Crystal record: BiSb3P4Se4 (P1)

This crystal was modelled from SbPS (P1) by replacing 25% of the Sb by Bi in an ordered pattern, then replacing S by Se.

Structure relaxed by r2SCAN+D3(BJ) in our DFT code. Also run on that structure: the hybrid HSE06+D3(BJ) (VASP). Relaxed separately: rVV10 (our DFT code).

Computing times, on virtual CPUs of a shared AMD EPYC server
Method | k-points | One run
r2SCAN+D3(BJ) (our DFT code) | 4×4×4 | 3.8 min on 1 CPU
rVV10 (our DFT code) | 4×4×4 | 2.2 min on 1 CPU
r2SCAN+D4 (VASP) | 4×4×4 | not given
TASK (VASP) | 4×4×4 | not given
M06-SX (VASP) | 3×2×2 | not given
HSE06+D3(BJ) (VASP) | 3×2×2 | not given
One run is the wall time to compute the 12-atom cell from scratch, at fixed geometry with those k-points, plus any analysis of its bands, orbitals and charges, which differs between methods.

Spin-orbit coupling is left out of the properties listed below, though the crystal holds Bi and Sb. The formation energy's elemental references include orthorhombic P.

data_BiSb3P4Se4
_symmetry_space_group_name_H-M 'P1'
_symmetry_Int_Tables_number 1
_cell_length_a 6.246
_cell_length_b 7.598
_cell_length_c 8.206
_cell_angle_alpha 113.37
_cell_angle_beta 93.45
_cell_angle_gamma 104.81
loop_
_atom_site_label
_atom_site_fract_x
_atom_site_fract_y
_atom_site_fract_z
P1 0.6625 0.266 0.2499
P2 0.1679 0.7638 0.7515
P3 0.5502 0.2635 0.9876
P4 0.062 0.7586 0.4876
Se1 0.7903 0.5638 0.0208
Se2 0.2868 0.066 0.5255
Se3 0.7341 0.8401 0.5121
Se4 0.2329 0.3568 0.0178
Bi1 0.9777 0.0046 0.9997
Sb1 0.4975 0.5014 0.4987
Sb2 0.8662 0.4327 0.6881
Sb3 0.3592 0.9365 0.1923

Method | Band gap (eV) | Formation energy (eV/atom) | Volume per atom (Å³) | Bulk modulus (GPa)
r2SCAN+D3(BJ) | 0.99 | −0.016 | 28.32 | n/a
HSE06+D3(BJ) | 1.36 | n/a | n/a | n/a
rVV10 | 0.50 | 0.007 | 29.07 | 21

In r2SCAN+D3(BJ) the gap is indirect; the valence edge is mainly Se p and P p. The machine-learned potential MACE-MPA-0+D3(BJ) disagrees on the volume per atom, giving 25.83 Å³.

At 0 K, r2SCAN+D3(BJ) finds no imaginary vibration at the zone centre.